Relaxed structures: Ni2CuAl

Films of Ni2CuAl with (100) faces were cut to different thicknesses. Each has the bulk's composition, and bare surfaces. Indices refer to the conventional cell of the ordered crystal (I4/mmm). On the tetragonal axes of the simpler crystal in which Al and Cu aren't told apart, (100) is of the type {110}. The in-plane lattice was held at the bulk's, and all atoms relaxed.

Ni2CuAl (I4/mmm), relaxed in r2SCAN+rVV10:
{"group": "I4/mmm", "cell": {"a": 3.723, "c": 6.436}, "sites": [["Al", "2b", 0, 0, 0.5], ["Cu", "2a", 0, 0, 0], ["Ni", "4d", 0, 0.5, 0.25]]}

The (100) surface of Ni2CuAl (I4/mmm), 3.7 Å film, relaxed in r2SCAN:
8
Lattice="3.7345 0 0 0 6.4533 0 0 0 14.8507" pbc="T T F"
Cu 1.867 3.227 6.403
Al 1.867 0 6.491
Ni 0 1.548 6.614
Ni 0 4.905 6.614
Ni 1.867 1.679 8.236
Ni 1.867 4.775 8.236
Cu 0 0 8.448
Al 0 3.227 8.36

The (100) surface of Ni2CuAl (I4/mmm), 3.7 Å film, relaxed in PBEsol:
8
Lattice="3.7009 0 0 0 6.5371 0 0 0 14.8507" pbc="T T F"
Cu 1.85 3.269 6.418
Al 1.85 0 6.49
Ni 0 1.581 6.627
Ni 0 4.957 6.627
Ni 1.85 1.688 8.223
Ni 1.85 4.849 8.223
Cu 0 0 8.433
Al 0 3.269 8.361

The (100) surface of Ni2CuAl (I4/mmm), 3.7 Å film, relaxed in r2SCAN+rVV10:
8
Lattice="3.7232 0 0 0 6.4352 0 0 0 14.8507" pbc="T T F"
Cu 1.862 3.218 6.407
Al 1.862 0 6.476
Ni 0 1.552 6.615
Ni 0 4.883 6.615
Ni 1.862 1.666 8.235
Ni 1.862 4.769 8.235
Cu 0 0 8.443
Al 0 3.218 8.375

The (100) surface of Ni2CuAl (I4/mmm), 5.6 Å film, relaxed in r2SCAN:
12
Lattice="3.7345 0 0 0 6.4533 0 0 0 16.7013" pbc="T T F"
Al 1.867 0 6.48
Cu 1.867 3.227 6.475
Ni 0 1.582 6.577
Ni 0 4.871 6.577
Cu 0 0 8.351
Ni 1.867 1.627 8.351
Al 0 3.227 8.351
Ni 1.867 4.826 8.351
Ni 0 1.582 10.124
Ni 0 4.871 10.124
Al 1.867 0 10.221
Cu 1.867 3.227 10.226

The (100) surface of Ni2CuAl (I4/mmm), 5.6 Å film, relaxed in PBEsol:
12
Lattice="3.7009 0 0 0 6.5371 0 0 0 16.7013" pbc="T T F"
Al 1.85 0 6.492
Cu 1.85 3.269 6.492
Ni 0 1.611 6.598
Ni 0 4.926 6.598
Cu 0 0 8.351
Ni 1.85 1.642 8.351
Al 0 3.269 8.351
Ni 1.85 4.895 8.351
Ni 0 1.611 10.104
Ni 0 4.926 10.104
Al 1.85 0 10.209
Cu 1.85 3.269 10.21

The (100) surface of Ni2CuAl (I4/mmm), 5.6 Å film, relaxed in r2SCAN+rVV10:
12
Lattice="3.7232 0 0 0 6.4352 0 0 0 16.7013" pbc="T T F"
Al 1.862 0 6.474
Cu 1.862 3.218 6.478
Ni 0 1.58 6.578
Ni 0 4.856 6.578
Cu 0 0 8.351
Ni 1.862 1.619 8.351
Al 0 3.218 8.351
Ni 1.862 4.816 8.351
Ni 0 1.58 10.123
Ni 0 4.856 10.123
Al 1.862 0 10.228
Cu 1.862 3.218 10.223

The (100) surface of Ni2CuAl (I4/mmm), 7.4 Å film, relaxed in r2SCAN:
16
Lattice="3.7345 0 0 0 6.4533 0 0 0 18.552" pbc="T T F"
Al 1.867 0 6.453
Cu 1.867 3.227 6.47
Ni 0 1.58 6.558
Ni 0 4.873 6.558
Ni 1.867 1.61 8.335
Al 0 3.227 8.341
Ni 1.867 4.843 8.335
Cu 0 0 8.367
Al 1.867 0 10.211
Ni 0 1.617 10.217
Cu 1.867 3.227 10.185
Ni 0 4.837 10.217
Ni 1.867 1.646 11.994
Ni 1.867 4.807 11.994
Cu 0 0 12.082
Al 0 3.227 12.099

The (100) surface of Ni2CuAl (I4/mmm), 7.4 Å film, relaxed in PBEsol:
16
Lattice="3.7009 0 0 0 6.5371 0 0 0 18.552" pbc="T T F"
Al 1.85 0 6.478
Cu 1.85 3.269 6.496
Ni 0 1.608 6.591
Ni 0 4.929 6.591
Ni 1.85 1.631 8.343
Ni 1.85 4.906 8.343
Cu 0 0 8.373
Al 0 3.269 8.354
Al 1.85 0 10.198
Ni 0 1.638 10.209
Cu 1.85 3.269 10.179
Ni 0 4.9 10.209
Ni 1.85 1.66 11.961
Ni 1.85 4.877 11.961
Cu 0 0 12.056
Al 0 3.269 12.074

The (100) surface of Ni2CuAl (I4/mmm), 7.4 Å film, relaxed in r2SCAN+rVV10:
16
Lattice="3.7232 0 0 0 6.4352 0 0 0 18.552" pbc="T T F"
Al 1.862 0 6.449
Cu 1.862 3.218 6.474
Ni 0 1.579 6.561
Ni 0 4.856 6.561
Ni 1.862 1.605 8.337
Al 0 3.218 8.345
Ni 1.862 4.831 8.337
Cu 0 0 8.368
Al 1.862 0 10.207
Ni 0 1.613 10.215
Cu 1.862 3.218 10.184
Ni 0 4.822 10.215
Ni 1.862 1.638 11.99
Ni 1.862 4.797 11.99
Cu 0 0 12.078
Al 0 3.218 12.103

The (100) surface of Ni2CuAl (I4/mmm), 9.3 Å film, relaxed in r2SCAN:
20
Lattice="3.7345 0 0 0 6.4533 0 0 0 20.4026" pbc="T T F"
Al 1.867 0 6.463
Cu 1.867 3.227 6.457
Ni 0 1.575 6.559
Ni 0 4.878 6.559
Ni 1.867 1.62 8.325
Al 0 3.227 8.328
Ni 1.867 4.833 8.325
Cu 0 0 8.369
Al 1.867 0 10.201
Ni 0 1.626 10.201
Cu 1.867 3.227 10.201
Ni 0 4.827 10.201
Cu 0 0 12.034
Ni 1.867 1.62 12.078
Al 0 3.227 12.074
Ni 1.867 4.833 12.078
Ni 0 1.575 13.844
Ni 0 4.878 13.844
Al 1.867 0 13.94
Cu 1.867 3.227 13.946

The (100) surface of Ni2CuAl (I4/mmm), 9.3 Å film, relaxed in PBEsol:
20
Lattice="3.7009 0 0 0 6.5371 0 0 0 20.4026" pbc="T T F"
Al 1.85 0 6.496
Cu 1.85 3.269 6.49
Ni 0 1.606 6.598
Ni 0 4.931 6.598
Ni 1.85 1.64 8.342
Ni 1.85 4.898 8.342
Cu 0 0 8.381
Al 0 3.269 8.352
Al 1.85 0 10.201
Ni 0 1.644 10.201
Cu 1.85 3.269 10.201
Ni 0 4.893 10.201
Cu 0 0 12.022
Ni 1.85 1.64 12.061
Al 0 3.269 12.051
Ni 1.85 4.898 12.061
Ni 0 1.606 13.805
Ni 0 4.931 13.805
Al 1.85 0 13.907
Cu 1.85 3.269 13.912

The (100) surface of Ni2CuAl (I4/mmm), 9.3 Å film, relaxed in r2SCAN+rVV10:
20
Lattice="3.7232 0 0 0 6.4352 0 0 0 20.4026" pbc="T T F"
Al 1.862 0 6.461
Cu 1.862 3.218 6.463
Ni 0 1.574 6.565
Ni 0 4.861 6.565
Ni 1.862 1.614 8.329
Al 0 3.218 8.335
Ni 1.862 4.821 8.329
Cu 0 0 8.371
Al 1.862 0 10.201
Ni 0 1.62 10.201
Cu 1.862 3.218 10.201
Ni 0 4.815 10.201
Cu 0 0 12.032
Ni 1.862 1.614 12.074
Al 0 3.218 12.067
Ni 1.862 4.821 12.074
Ni 0 1.574 13.838
Ni 0 4.861 13.838
Al 1.862 0 13.942
Cu 1.862 3.218 13.939
